Relaxed structures: La2CrO6

Films of La2CrO6 with (001) faces were cut to different thicknesses. Each has the bulk's composition, and bare surfaces. The in-plane lattice was held at the bulk's, and all atoms relaxed.

The (001) surface of La2CrO6 (C2/c), 4.0 Å film, relaxed in HSE06:
9
Lattice="7.563 0.0131 0 -1.2799 4.1966 0 0 0 15.6425" pbc="T T F"
O 5.367 2.726 6.596
La 0.747 0.278 6.838
O 0.93 2.603 6.86
O 4.219 0.441 7.267
Cr 5.091 1.679 7.821
O 6.506 1.139 8.375
O 1.745 0.559 8.782
La 1.915 2.928 8.804
O 4.278 2.394 9.046

The (001) surface of La2CrO6 (C2/c), 4.0 Å film, relaxed in PBEsol:
9
Lattice="7.4909 0 0 -1.275 4.1804 0 0 0 15.6425" pbc="T T F"
O 5.311 2.716 6.579
La 0.744 0.28 6.823
O 0.915 2.595 6.866
O 4.154 0.406 7.27
Cr 5.04 1.662 7.821
O 6.476 1.114 8.372
O 1.725 0.558 8.776
La 1.885 2.913 8.819
O 4.227 2.385 9.064

The (001) surface of La2CrO6 (C2/c), 4.0 Å film, relaxed in r2SCAN:
9
Lattice="7.5505 0.0016 0 -1.2842 4.2107 0 0 0 15.6425" pbc="T T F"
O 5.348 2.733 6.581
La 0.757 0.278 6.817
O 0.932 2.607 6.857
O 4.192 0.428 7.273
Cr 5.079 1.679 7.821
O 6.513 1.136 8.37
O 1.736 0.551 8.786
La 1.897 2.927 8.826
O 4.267 2.403 9.061

The (001) surface of La2CrO6 (C2/c), 4.0 Å film, relaxed in r2SCAN+rVV10:
9
Lattice="7.5086 -0.0046 0 -1.2805 4.1986 0 0 0 15.6425" pbc="T T F"
O 5.305 2.728 6.576
La 0.766 0.269 6.805
O 0.941 2.591 6.851
O 4.154 0.426 7.283
Cr 5.047 1.678 7.821
O 6.486 1.138 8.359
O 1.717 0.533 8.791
La 1.877 2.902 8.838
O 4.247 2.406 9.067

The (001) surface of La2CrO6 (C2/c), 8.0 Å film, relaxed in HSE06:
18
Lattice="7.563 0.0131 0 -1.2799 4.1966 0 0 0 19.6353" pbc="T T F"
O 5.681 2.907 6.361
La 1.277 0.35 6.766
O 3.955 0.918 6.781
O 1.213 2.612 7.128
Cr 5.104 1.831 7.433
O 6.381 0.96 7.951
O 4.46 2.583 8.763
O 1.594 0.436 8.988
La 1.9 2.814 9.326
La 5.875 4.144 10.309
O -0.102 2.312 10.648
O 4.595 0.178 10.872
O 2.674 1.802 11.684
Cr 3.95 0.93 12.202
O 0.278 0.136 12.507
O 5.1 1.843 12.854
La 0.215 2.398 12.87
O 2.094 4.051 13.274

The (001) surface of La2CrO6 (C2/c), 8.0 Å film, relaxed in PBEsol:
18
Lattice="7.4909 0 0 -1.275 4.1804 0 0 0 19.6353" pbc="T T F"
O 5.512 2.761 6.383
La 1.108 0.292 6.794
O 3.782 0.773 6.998
O 1.068 2.549 7.106
Cr 5 1.713 7.536
O 6.318 0.836 8.01
O 4.432 2.531 8.872
O 1.534 0.418 8.993
La 1.868 2.804 9.258
La 5.821 4.11 10.378
O -0.061 2.316 10.642
O 4.532 0.203 10.763
O 2.645 1.898 11.625
Cr 3.963 1.021 12.099
O 0.404 0.185 12.529
O 5.181 1.961 12.638
La 0.364 2.442 12.841
O 2.177 4.153 13.252

The (001) surface of La2CrO6 (C2/c), 8.0 Å film, relaxed in r2SCAN:
18
Lattice="7.5505 0.0016 0 -1.2842 4.2107 0 0 0 19.6353" pbc="T T F"
O 5.495 2.732 6.379
La 1.06 0.273 6.769
O 1.042 2.547 7.044
O 3.805 0.74 7.088
Cr 5.023 1.708 7.566
O 6.351 0.853 8.034
O 4.476 2.554 8.888
O 1.517 0.409 8.97
La 1.874 2.824 9.206
La 5.877 4.143 10.429
O 4.559 0.202 10.747
O -0.032 2.345 10.665
O 2.685 1.903 11.602
Cr 4.012 1.048 12.069
O 5.231 2.016 12.548
O 0.443 0.207 12.591
La 0.425 2.481 12.866
O 3.541 0.023 13.256

The (001) surface of La2CrO6 (C2/c), 8.0 Å film, relaxed in r2SCAN+rVV10:
18
Lattice="7.5086 -0.0046 0 -1.2805 4.1986 0 0 0 19.6353" pbc="T T F"
O 5.436 2.699 6.391
La 1.034 0.261 6.771
O 1.022 2.529 7.033
O 3.764 0.707 7.136
Cr 4.985 1.683 7.592
O 6.317 0.833 8.052
O 4.451 2.538 8.911
O 1.5 0.402 8.97
La 1.861 2.814 9.195
La 5.842 4.124 10.44
O 4.532 0.202 10.724
O -0.026 2.342 10.665
O 2.666 1.906 11.584
Cr 3.998 1.057 12.044
O 5.22 2.033 12.499
O 0.453 0.215 12.602
La 0.44 2.484 12.864
O 3.547 0.041 13.244

The (001) surface of La2CrO6 (C2/c), 12.0 Å film, relaxed in HSE06:
27
Lattice="7.563 0.0131 0 -1.2799 4.1966 0 0 0 23.6281" pbc="T T F"
O 5.475 2.726 6.375
La 0.982 0.256 6.733
O 1.007 2.536 6.992
O 3.831 0.749 7.137
Cr 5.03 1.728 7.584
O 6.36 0.907 8.05
O 1.48 0.387 8.911
O 4.496 2.591 8.874
La 1.823 2.802 9.133
La 6.008 4.157 10.489
O 4.624 0.213 10.554
O 0.025 2.381 10.768
O 2.497 1.53 11.443
Cr 3.982 1.022 11.814
O 4.931 2.272 12.185
O 0.224 0.148 12.86
La 0.551 2.493 13.139
O 2.621 4.19 13.074
La 4.78 3.704 14.496
O 6.413 1.891 14.717
O 2.681 2.037 14.754
O 0.793 3.796 15.578
Cr 2.719 1.023 16.044
O 4.26 0.88 16.491
O 5.606 3.938 16.636
La 6.9 2.061 16.895
O 1.793 1.603 17.254

The (001) surface of La2CrO6 (C2/c), 12.0 Å film, relaxed in PBEsol:
27
Lattice="7.4909 0 0 -1.275 4.1804 0 0 0 23.6281" pbc="T T F"
O 5.414 2.696 6.411
La 0.969 0.248 6.771
O 0.976 2.518 7.036
O 3.731 0.716 7.196
Cr 4.968 1.69 7.634
O 6.311 0.843 8.087
O 1.469 0.387 8.946
O 4.452 2.569 8.941
La 1.809 2.793 9.164
O 4.579 0.214 10.54
La 5.929 4.135 10.498
O 0.008 2.374 10.767
O 2.431 1.548 11.444
Cr 3.935 1.034 11.814
O 4.897 2.301 12.184
O 0.23 0.158 12.861
La 0.551 2.495 13.13
O 2.583 4.175 13.089
La 4.718 3.68 14.464
O 6.343 1.873 14.682
O 2.65 2.02 14.687
O 0.795 3.73 15.541
Cr 2.712 1.002 15.994
O 4.282 0.884 16.432
O 5.563 3.917 16.593
La 6.835 2.037 16.857
O 1.781 1.588 17.217

The (001) surface of La2CrO6 (C2/c), 12.0 Å film, relaxed in r2SCAN:
27
Lattice="7.5505 0.0016 0 -1.2842 4.2107 0 0 0 23.6281" pbc="T T F"
O 5.443 2.706 6.381
La 0.976 0.252 6.722
O 0.989 2.535 6.976
O 3.786 0.717 7.185
Cr 5.01 1.707 7.611
O 6.356 0.878 8.067
O 1.476 0.389 8.907
O 4.488 2.59 8.91
La 1.823 2.815 9.128
O 4.612 0.218 10.542
La 5.982 4.169 10.489
O 0.014 2.397 10.758
O 2.468 1.548 11.441
Cr 3.969 1.036 11.814
O 4.929 2.298 12.187
O 0.225 0.16 12.87
La 0.55 2.512 13.139
O 2.607 4.209 13.086
La 4.757 3.71 14.5
O 6.398 1.89 14.721
O 2.67 2.036 14.718
O 0.792 3.783 15.561
Cr 2.73 1.012 16.017
O 4.298 0.873 16.443
O 5.605 3.943 16.652
La 6.89 2.056 16.906
O 1.814 1.6 17.247

The (001) surface of La2CrO6 (C2/c), 12.0 Å film, relaxed in r2SCAN+rVV10:
27
Lattice="7.5086 -0.0046 0 -1.2805 4.1986 0 0 0 23.6281" pbc="T T F"
O 5.399 2.691 6.401
La 0.972 0.249 6.73
O 0.986 2.526 6.978
O 3.757 0.699 7.218
Cr 4.98 1.694 7.636
O 6.329 0.869 8.087
O 1.471 0.387 8.915
O 4.462 2.578 8.936
La 1.815 2.807 9.136
O 4.587 0.216 10.542
La 5.941 4.156 10.493
O 0.01 2.393 10.757
O 2.444 1.544 11.441
Cr 3.945 1.034 11.814
O 4.905 2.295 12.187
O 0.223 0.163 12.871
La 0.545 2.51 13.135
O 2.588 4.195 13.086
La 4.722 3.693 14.492
O 6.358 1.878 14.713
O 2.654 2.026 14.692
O 0.778 3.765 15.541
Cr 2.717 1.004 15.992
O 4.287 0.86 16.41
O 5.567 3.923 16.65
La 6.849 2.041 16.898
O 1.813 1.597 17.227

The (001) surface of La2CrO6 (C2/c), 16.0 Å film, relaxed in HSE06:
36
Lattice="7.563 0.0131 0 -1.2799 4.1966 0 0 0 27.6209" pbc="T T F"
O 5.503 2.741 6.347
La 1.019 0.264 6.714
O 1.034 2.541 6.987
O 3.847 0.764 7.079
Cr 5.044 1.736 7.544
O 6.37 0.908 8.015
O 4.501 2.59 8.838
O 1.494 0.389 8.898
La 1.834 2.801 9.136
La 5.988 4.15 10.439
O 4.633 0.218 10.542
O 0.013 2.371 10.737
O 2.519 1.543 11.445
Cr 4.001 1.021 11.817
O 4.968 2.256 12.198
O 0.202 0.157 12.812
La 0.504 2.477 13.094
O 2.641 4.177 13.06
La 4.875 3.75 14.527
O 2.738 2.051 14.561
O 6.457 1.874 14.809
O 0.411 3.972 15.423
Cr 2.658 1.01 15.804
O 4.14 0.488 16.176
O 5.366 3.856 16.884
O 2.026 1.813 17.079
La -0.609 2.078 17.182
La 3.545 3.427 18.485
O 5.165 1.642 18.723
O 0.878 3.637 18.783
O 0.289 1.123 19.606
Cr 1.615 0.295 20.077
O 2.812 1.266 20.542
O 4.345 3.686 20.634
La 5.64 1.767 20.907
O -0.124 3.487 21.274

The (001) surface of La2CrO6 (C2/c), 16.0 Å film, relaxed in PBEsol:
36
Lattice="7.4909 0 0 -1.275 4.1804 0 0 0 27.6209" pbc="T T F"
O 5.44 2.704 6.405
La 1.004 0.252 6.773
O 1 2.519 7.05
O 3.747 0.722 7.163
Cr 4.982 1.691 7.617
O 6.322 0.841 8.074
O 4.456 2.562 8.927
O 1.485 0.386 8.953
La 1.822 2.789 9.185
O 4.589 0.216 10.55
La 5.913 4.124 10.47
O 0.001 2.362 10.757
O 2.458 1.563 11.469
Cr 3.957 1.029 11.841
O 4.943 2.275 12.222
O 0.214 0.165 12.827
La 0.505 2.476 13.104
O 2.603 4.155 13.097
O 2.714 2.036 14.524
La 4.812 3.715 14.517
O 6.378 1.845 14.794
O 0.374 3.916 15.399
Cr 2.635 0.982 15.78
O 4.134 0.447 16.152
O 5.316 3.829 16.864
O 2.003 1.795 17.071
La -0.596 2.067 17.151
La 3.495 3.402 18.436
O 5.107 1.624 18.667
O 0.861 3.628 18.694
O 0.27 1.17 19.547
Cr 1.61 0.32 20.004
O 2.845 1.288 20.458
O 4.316 3.672 20.571
La 5.588 1.758 20.847
O -0.123 3.487 21.216

The (001) surface of La2CrO6 (C2/c), 16.0 Å film, relaxed in r2SCAN:
36
Lattice="7.5505 0.0016 0 -1.2842 4.2107 0 0 0 27.6209" pbc="T T F"
O 5.467 2.71 6.354
La 1.008 0.253 6.704
O 1.012 2.533 6.969
O 3.801 0.72 7.135
Cr 5.023 1.706 7.574
O 6.366 0.872 8.034
O 1.492 0.385 8.894
O 4.494 2.581 8.877
La 1.836 2.809 9.127
La 5.968 4.155 10.442
O 4.622 0.215 10.533
O 0.009 2.383 10.729
O 2.493 1.558 11.444
Cr 3.989 1.028 11.819
O 4.971 2.273 12.201
O 0.211 0.164 12.817
La 0.509 2.492 13.097
O 2.625 4.189 13.075
O 2.736 2.049 14.546
La 4.852 3.745 14.524
O 6.433 1.862 14.804
O 0.39 3.964 15.42
Cr 2.656 0.998 15.802
O 4.152 0.469 16.177
O 5.351 3.854 16.892
O 2.023 1.811 17.088
La -0.607 2.082 17.179
La 3.525 3.428 18.494
O 5.153 1.641 18.727
O 0.867 3.656 18.744
O 0.279 1.155 19.587
Cr 1.622 0.321 20.047
O 2.844 1.307 20.486
O 4.349 3.704 20.652
La 5.636 1.774 20.917
O -0.106 3.527 21.267

The (001) surface of La2CrO6 (C2/c), 16.0 Å film, relaxed in r2SCAN+rVV10:
36
Lattice="7.5086 -0.0046 0 -1.2805 4.1986 0 0 0 27.6209" pbc="T T F"
O 5.417 2.692 6.383
La 0.997 0.248 6.72
O 1.002 2.522 6.979
O 3.766 0.698 7.178
Cr 4.987 1.69 7.608
O 6.333 0.86 8.063
O 1.482 0.383 8.91
O 4.462 2.566 8.911
La 1.824 2.8 9.142
O 4.593 0.211 10.542
La 5.927 4.141 10.457
O 0.004 2.377 10.737
O 2.467 1.555 11.454
Cr 3.963 1.025 11.828
O 4.947 2.268 12.208
O 0.214 0.166 12.823
La 0.508 2.49 13.101
O 2.604 4.174 13.085
O 2.721 2.039 14.536
La 4.818 3.724 14.52
O 6.392 1.849 14.798
O 0.379 3.945 15.413
Cr 2.643 0.99 15.793
O 4.139 0.46 16.167
O 5.321 3.836 16.884
O 2.013 1.804 17.079
La -0.601 2.073 17.164
La 3.502 3.414 18.479
O 5.124 1.632 18.711
O 0.864 3.647 18.71
O 0.273 1.155 19.558
Cr 1.62 0.325 20.013
O 2.84 1.316 20.443
O 4.323 3.692 20.642
La 5.609 1.767 20.9
O -0.091 3.521 21.238
